Relaxed structures: Ge2SiC

Hydrostatic pressure was applied to Ge2SiC. The atoms and the lattice relaxed at each pressure.

Ge2SiC (P-6m2), unstable to distortion according to a learned potential, relaxed in rev-vdW-DF2 (Quantum ESPRESSO):
{"group": "P-6m2", "cell": {"a": 3.689, "c": 7.503}, "sites": [["C", "1a", 0, 0, 0], ["Ge", "1b", 0, 0, 0.5], ["Ge", "1c", "1/3", "2/3", 0], ["Si", "1f", "2/3", "1/3", 0.5]]}

Ge2SiC (P-6m2), at 2 GPa, relaxed in rev-vdW-DF2 (Quantum ESPRESSO):
{"group": "P-6m2", "cell": {"a": 4.028, "c": 4.506}, "sites": [["C", "1a", 0, 0, 0], ["Ge", "1b", 0, 0, 0.5], ["Ge", "1c", "1/3", "2/3", 0], ["Si", "1f", "2/3", "1/3", 0.5]]}

Ge2SiC (P-6m2), at 4 GPa, relaxed in rev-vdW-DF2 (Quantum ESPRESSO):
{"group": "P-6m2", "cell": {"a": 4.005, "c": 4.471}, "sites": [["C", "1a", 0, 0, 0], ["Ge", "1b", 0, 0, 0.5], ["Ge", "1c", "1/3", "2/3", 0], ["Si", "1f", "2/3", "1/3", 0.5]]}

Ge2SiC (P-6m2), at 6 GPa, relaxed in rev-vdW-DF2 (Quantum ESPRESSO):
{"group": "P-6m2", "cell": {"a": 3.984, "c": 4.438}, "sites": [["C", "1a", 0, 0, 0], ["Ge", "1b", 0, 0, 0.5], ["Ge", "1c", "1/3", "2/3", 0], ["Si", "1f", "2/3", "1/3", 0.5]]}
